Cubic LuDyFe4 from first principles

The starting structure is that of DyFe2 (Fd-3m), with 1/2 of the Dy replaced by Lu in one ordered arrangement.

The geometry is from PBEsol (VASP, 500 eV cutoff) under symmetry constraints. Values from the machine-learned potential MACE-MPA-0 follow a separate relaxation.

Computing times, on virtual CPUs of a shared server
Method | k-points | One run
PBEsol (VASP) | 9×9×9 | 3.6 min on 8 CPUs
MACE-MPA-0 | n/a | under 1 s on 1 CPU
One run is the wall time to compute the 6-atom cell from scratch, at fixed geometry with those k-points, plus any analysis of its bands, orbitals and charges, which differs between methods.

The density of states is a broadened average over interpolated bands, and can be 20% or more from the value at the Fermi level itself. PBEsol: Without U the 4f levels lie too near the Fermi level. Bulk LuDyFe4 was computed with one antiparallel order, which can lower its symmetry. At its relaxed geometry under PBEsol, the parallel order ends about 40 meV per magnetic atom higher, and no other order was tried.

data_LuDyFe4
_symmetry_space_group_name_H-M 'F-43m'
_symmetry_Int_Tables_number 216
_cell_length_a 7.03
_cell_length_b 7.03
_cell_length_c 7.03
_cell_angle_alpha 90
_cell_angle_beta 90
_cell_angle_gamma 90
loop_
_atom_site_label
_atom_site_fract_x
_atom_site_fract_y
_atom_site_fract_z
Fe1 0.125 0.125 0.625
Dy1 0 0 0
Lu1 0.25 0.25 0.25

Property | PBEsol | MACE-MPA-0
Formation energy (eV/atom) | −0.116 | −0.128
Spin moment per atom (μB) | 0.12 | n/a
Volume per atom (Å³) | 14.48 | 15.79
Bulk modulus (GPa) | n/a | 103
Density of states at E_F (states/eV per atom) | 2.02 | n/a

It has no band gap in PBEsol, and the states at the Fermi level are mainly Dy f and Fe d. SCAN in the program VASP has no result, as it failed a test of convergence.

At 0 K, MACE-MPA-0 finds no imaginary vibration in a supercell of 48 atoms.